Relaxed structures: AgCu2Al

Hydrostatic pressure was applied to AgCu2Al. The atoms and the lattice relaxed at each pressure.

AgCu2Al (F-43m), at 1.5 GPa, relaxed in PBE (Quantum ESPRESSO):
{"group": "F-43m", "cell": {"a": 6.059}, "sites": [["Ag", "4d", 0.25, 0.25, 0.75], ["Al", "4a", 0, 0, 0], ["Cu", "4b", 0, 0, 0.5], ["Cu", "4c", 0.25, 0.25, 0.25]]}

AgCu2Al (F-43m), at 3 GPa, relaxed in PBE (Quantum ESPRESSO):
{"group": "F-43m", "cell": {"a": 6.036}, "sites": [["Ag", "4d", 0.25, 0.25, 0.75], ["Al", "4a", 0, 0, 0], ["Cu", "4b", 0, 0, 0.5], ["Cu", "4c", 0.25, 0.25, 0.25]]}

AgCu2Al (F-43m), at 6 GPa, relaxed in PBE (Quantum ESPRESSO):
{"group": "F-43m", "cell": {"a": 5.995}, "sites": [["Ag", "4d", 0.25, 0.25, 0.75], ["Al", "4a", 0, 0, 0], ["Cu", "4b", 0, 0, 0.5], ["Cu", "4c", 0.25, 0.25, 0.25]]}
